Computed properties of Li4Ba2Cd4SiGe3 (Cm)

This crystal was derived from Li2BaCd2Ge2 (R-3m) by replacing 25% of the Ge by Si in an ordered pattern.

Structure relaxed by PBEsol in the program VASP. Also run on that structure: r2SCAN (GPAW). Relaxed separately: the machine-learned potential PET-OMat-S.

Computing times, on virtual CPUs of a shared Intel Xeon server
Method | k-points | One run
PBEsol (VASP) | 7×4×7 | not given
r2SCAN (GPAW) | 7×4×7 | 8.1 min on 8 CPUs
OFR2 (VASP) | 7×4×7 | not given
PET-OMat-S | n/a | under 1 s on 1 CPU
One run is the wall time to compute the 14-atom cell from scratch, at fixed geometry with those k-points, plus any analysis of its bands, orbitals and charges, which differs between methods.

The density of states is a broadened average over interpolated bands, and can be 20% or more from the value at the Fermi level itself.

data_Li4Ba2Cd4SiGe3
_symmetry_space_group_name_H-M 'Cm'
_symmetry_Int_Tables_number 8
_cell_length_a 17.443
_cell_length_b 4.526
_cell_length_c 7.857
_cell_angle_alpha 90
_cell_angle_beta 98.77
_cell_angle_gamma 90
loop_
_atom_site_label
_atom_site_fract_x
_atom_site_fract_y
_atom_site_fract_z
Li1 0.2147 0 0.0716
Li2 0.7154 0 0.5718
Li3 0.7844 0 0.9289
Li4 0.2856 0 0.4277
Si1 0.371 0 0.1237
Ge1 0.8739 0 0.6238
Ge2 0.6258 0 0.8756
Ge3 0.1265 0 0.3757
Cd1 0.1591 0 0.72
Cd2 0.6595 0 0.22
Cd3 0.8429 0 0.2774
Cd4 0.3422 0 0.7841
Ba1 0.9994 0 0.0007
Ba2 0.4997 0 0.4988

Method | Formation energy (eV/atom) | Volume per atom (Å³) | Bulk modulus (GPa) | Density of states within 0.4 eV of E_F (states/eV per atom)
PBEsol | −0.412 | 21.89 | n/a | 0.27
PET-OMat-S | −0.381 | 23.17 | 38 | n/a
r2SCAN | n/a | n/a | n/a | 0.23

It has no band gap in PBEsol.

At 0 K, PET-OMat-S finds no imaginary vibration in a supercell of 56 atoms.